Crystal record: GdNiGa2 (Cmmm)

The starting structure is that of LaNiGa2 (Cmmm), with La replaced by Gd.

VASP relaxed the cell in PBE, with PBE PAW potentials (Ni, Ga_d, Gd), a 500 eV cutoff, Gaussian smearing of 0.1 eV. A copy was also relaxed with the machine-learned potential PET-OMat-S.

Computing times, on virtual CPUs of a shared server
Method | k-points | One run
PBE (VASP) | 8×9×8 | 7.5 min on 16 CPUs
PET-OMat-S | n/a | under 1 s on 1 CPU
One run is the wall time to compute the 8-atom cell from scratch, at fixed geometry with those k-points, plus any analysis of its bands, orbitals and charges, which differs between methods.

The density of states is a broadened average over interpolated bands, and can be 20% or more from the value at the Fermi level itself. PBE: Without U the 4f levels lie too near the Fermi level. The spins were started parallel, and another order may lie lower.

The crystal is orthorhombic (Cmmm). Its primitive cell in extended XYZ format, in Å:
8
Lattice="4.1447 0 0 0 0 4.0985 2.0723 -8.7607 0" pbc="T T T"
Ni 4.145 -7.455 2.049
Ni 2.072 -1.306 2.049
Ga 2.072 0 0
Ga 0 0 2.049
Ga 4.145 -5.092 2.049
Ga 2.072 -3.668 2.049
Gd 4.145 -2.483 0
Gd 2.072 -6.277 0

Property | PBE | PET-OMat-S
Formation energy (eV/atom) | −0.639 | −0.629
Spin moment per atom (μB) | 1.78 | n/a
Volume per atom (Å³) | 18.60 | 18.57
Bulk modulus (GPa) | n/a | 88
Density of states at E_F (states/eV per atom) | 0.59 | n/a

It has no band gap in PBE.

At 0 K, PET-OMat-S finds no imaginary vibration in a supercell of 32 atoms.